Relaxed structures: WMoSi4

Films of WMoSi4 with (110) faces were cut to different thicknesses. Each has the bulk's composition, and bare surfaces. Indices refer to the conventional cell of the ordered crystal (Imma). On the tetragonal axes of the simpler crystal in which Mo and W aren't told apart, (110) is of the type {112}. The in-plane lattice was held at the bulk's, and all atoms relaxed.

The (110) surface of WMoSi4 (Imma), 3.9 Å film, relaxed in PBEsol:
12
Lattice="6.3897 0 0 -0.0076 6.3897 0 0 0 16.2519" pbc="T T F"
Si 1.665 3.121 6.265
Si 4.899 6.342 6.522
Mo 2.8 1.109 7.199
W 6.179 4.357 7.371
Si 0.313 1.844 7.675
Si 4.308 2.82 8.003
Si 3.674 5.171 8.249
Si 1.279 6.147 8.577
W 1.803 3.634 8.881
Mo 5.189 0.492 9.053
Si 3.082 1.649 9.73
Si 6.317 4.87 9.987

The (110) surface of WMoSi4 (Imma), 5.9 Å film, relaxed in PBEsol:
18
Lattice="6.3897 0 0 -0.0076 6.3897 0 0 0 18.2088" pbc="T T F"
Si 4.914 0.114 6.444
Si 1.701 3.31 6.432
Mo 2.841 1.25 7.279
W 6.037 4.439 7.288
Si 0.381 1.977 7.821
Si 3.575 5.182 7.834
Si 4.413 2.804 8.406
Si 1.201 6.016 8.392
Mo 5.192 0.405 9.104
W 1.998 3.595 9.104
Si 2.791 1.18 9.803
Si 5.966 4.389 9.816
Si 0.412 2.016 10.374
Si 3.614 5.214 10.387
Mo 4.343 2.755 10.93
W 1.151 5.945 10.921
Si 5.482 0.683 11.765
Si 2.282 3.892 11.777

The (110) surface of WMoSi4 (Imma), 7.8 Å film, relaxed in PBEsol:
24
Lattice="6.3897 0 0 -0.0076 6.3897 0 0 0 20.1656" pbc="T T F"
Si 1.746 3.354 6.446
Si 4.958 0.163 6.455
Mo 2.848 1.255 7.245
W 6.047 4.454 7.25
Si 0.394 1.992 7.818
Si 3.588 5.195 7.819
Si 4.415 2.814 8.377
Si 1.213 6.02 8.383
Mo 5.197 0.407 9.135
W 1.999 3.601 9.136
Si 2.807 1.206 9.757
Si 5.99 4.404 9.76
Si 0.391 1.996 10.409
Si 3.591 5.188 10.406
Mo 4.392 2.796 11.03
W 1.192 5.992 11.029
Si 5.173 0.388 11.788
Si 1.978 3.572 11.782
Si 2.805 1.211 12.348
Si 5.993 4.397 12.346
Mo 0.351 1.947 12.921
W 3.534 5.138 12.915
Si 4.63 3.04 13.711
Si 1.445 6.238 13.72
